Relaxed structures: PbO2

Films of PbO2 with (110) faces were cut to different thicknesses. Each has the bulk's composition, and bare surfaces. The in-plane lattice was held at the bulk's, and all atoms relaxed.

The (110) surface of PbO2 (P42/mnm), 3.5 Å film, relaxed in r2SCAN (VASP):
6
Lattice="3.4138 0 0 0 7.061 0 0 0 15.7201" pbc="T T F"
O 0 0 6.533
Pb 1.707 0 7.86
O 1.707 2.232 7.86
Pb 0 3.53 7.86
O 1.707 4.828 7.86
O 0 0 9.187

The (110) surface of PbO2 (P42/mnm), 3.5 Å film, relaxed in PBEsol (Quantum ESPRESSO):
6
Lattice="3.4045 0 0 0 7.0605 0 0 0 15.7201" pbc="T T F"
O 0 0 6.534
Pb 1.702 0 7.86
O 1.702 2.231 7.86
Pb 0 3.53 7.86
O 1.702 4.829 7.86
O 0 0 9.186

The (110) surface of PbO2 (P42/mnm), 3.5 Å film, relaxed in optB88-vdW (SIESTA):
6
Lattice="3.526 0 0 0 7.2132 0 0 0 15.7201" pbc="T T F"
O 0 0 6.501
Pb 1.763 0 7.86
O 1.763 2.272 7.86
Pb 0 3.607 7.86
O 1.763 4.941 7.86
O 0 0 9.219

The (110) surface of PbO2 (P42/mnm), 7.1 Å film, relaxed in r2SCAN (VASP):
12
Lattice="3.4138 0 0 0 7.061 0 0 0 19.2546" pbc="T T F"
O 0 0 6.297
Pb 1.707 0 7.513
O 1.707 2.215 7.753
O 1.707 4.846 7.753
Pb 0 3.53 8.134
O 0 0 9.026
O 0 3.53 10.229
Pb 0 0 11.12
O 1.707 1.315 11.502
O 1.707 5.746 11.502
Pb 1.707 3.53 11.741
O 0 3.53 12.957

The (110) surface of PbO2 (P42/mnm), 7.1 Å film, relaxed in PBEsol (Quantum ESPRESSO):
12
Lattice="3.4045 0 0 0 7.0605 0 0 0 19.2546" pbc="T T F"
O 0 0 6.311
Pb 1.702 0 7.533
O 1.702 2.217 7.739
O 1.702 4.844 7.739
Pb 0 3.53 8.125
O 0 0 9.034
O 0 3.53 10.221
Pb 0 0 11.129
O 1.702 1.313 11.516
O 1.702 5.747 11.516
Pb 1.702 3.53 11.721
O 0 3.53 12.943

The (110) surface of PbO2 (P42/mnm), 7.1 Å film, relaxed in optB88-vdW (SIESTA):
12
Lattice="3.526 0 0 0 7.2132 0 0 0 19.2546" pbc="T T F"
O 0 0 6.218
Pb 1.763 0 7.483
O 1.763 2.262 7.713
O 1.763 4.951 7.713
Pb 0 3.607 8.102
O 0 0 8.999
O 0 3.607 10.256
Pb 0 0 11.153
O 1.763 1.345 11.542
O 1.763 5.868 11.542
Pb 1.763 3.607 11.771
O 0 3.607 13.037

The (110) surface of PbO2 (P42/mnm), 10.6 Å film, relaxed in r2SCAN (VASP):
18
Lattice="3.4138 0 0 0 7.061 0 0 0 22.7892" pbc="T T F"
O 0 0 6.519
O 1.707 2.224 7.651
O 1.707 4.837 7.651
Pb 1.707 0 7.756
Pb 0 3.53 7.916
O 0 0 9.237
O 0 3.53 10.026
Pb 0 0 11.395
O 1.707 1.395 11.395
Pb 1.707 3.53 11.395
O 1.707 5.666 11.395
O 0 3.53 12.764
O 0 0 13.552
Pb 0 3.53 14.874
Pb 1.707 0 15.034
O 1.707 2.224 15.139
O 1.707 4.837 15.139
O 0 0 16.27

The (110) surface of PbO2 (P42/mnm), 10.6 Å film, relaxed in PBEsol (Quantum ESPRESSO):
18
Lattice="3.4045 0 0 0 7.0605 0 0 0 22.7892" pbc="T T F"
O 0 0 6.527
O 1.702 2.223 7.628
O 1.702 4.838 7.628
Pb 1.702 0 7.77
Pb 0 3.53 7.916
O 0 0 9.238
O 0 3.53 10.027
Pb 0 0 11.395
O 1.702 1.393 11.395
Pb 1.702 3.53 11.395
O 1.702 5.668 11.395
O 0 3.53 12.762
O 0 0 13.551
Pb 0 3.53 14.874
Pb 1.702 0 15.02
O 1.702 2.223 15.161
O 1.702 4.838 15.161
O 0 0 16.262

The (110) surface of PbO2 (P42/mnm), 10.6 Å film, relaxed in optB88-vdW (SIESTA):
18
Lattice="3.526 0 0 0 7.2132 0 0 0 22.7892" pbc="T T F"
O 0 0 6.412
O 1.763 2.267 7.53
O 1.763 4.947 7.53
Pb 1.763 0 7.703
Pb 0 3.607 7.831
O 0 0 9.184
O 0 3.607 10.006
Pb 0 0 11.395
O 1.763 1.41 11.395
Pb 1.763 3.607 11.395
O 1.763 5.803 11.395
O 0 3.607 12.783
O 0 0 13.605
Pb 0 3.607 14.958
Pb 1.763 0 15.086
O 1.763 2.267 15.26
O 1.763 4.947 15.26
O 0 0 16.377

The (110) surface of PbO2 (P42/mnm), 14.1 Å film, relaxed in r2SCAN (VASP):
24
Lattice="3.4138 0 0 0 7.061 0 0 0 26.3238" pbc="T T F"
O 0 0 6.404
Pb 1.707 0 7.636
O 1.707 2.223 7.715
O 1.707 4.838 7.715
Pb 0 3.53 8.036
O 0 0 9.12
O 0 3.53 10.14
Pb 0 0 11.256
O 1.707 1.375 11.366
O 1.707 5.686 11.366
Pb 1.707 3.53 11.548
O 0 3.53 12.872
O 0 0 13.451
Pb 1.707 0 14.776
O 1.707 2.155 14.958
O 1.707 4.906 14.958
Pb 0 3.53 15.068
O 0 0 16.184
O 0 3.53 17.203
Pb 0 0 18.288
O 1.707 1.307 18.609
O 1.707 5.754 18.609
Pb 1.707 3.53 18.688
O 0 3.53 19.919

The (110) surface of PbO2 (P42/mnm), 14.1 Å film, relaxed in PBEsol (Quantum ESPRESSO):
24
Lattice="3.4045 0 0 0 7.0605 0 0 0 26.3238" pbc="T T F"
O 0 0 6.413
Pb 1.702 0 7.652
O 1.702 2.224 7.692
O 1.702 4.836 7.692
Pb 0 3.53 8.028
O 0 0 9.126
O 0 3.53 10.135
Pb 0 0 11.263
O 1.702 1.372 11.367
O 1.702 5.688 11.367
Pb 1.702 3.53 11.539
O 0 3.53 12.863
O 0 0 13.46
Pb 1.702 0 14.784
O 1.702 2.158 14.956
O 1.702 4.902 14.956
Pb 0 3.53 15.061
O 0 0 16.189
O 0 3.53 17.198
Pb 0 0 18.296
O 1.702 1.306 18.631
O 1.702 5.755 18.631
Pb 1.702 3.53 18.672
O 0 3.53 19.911
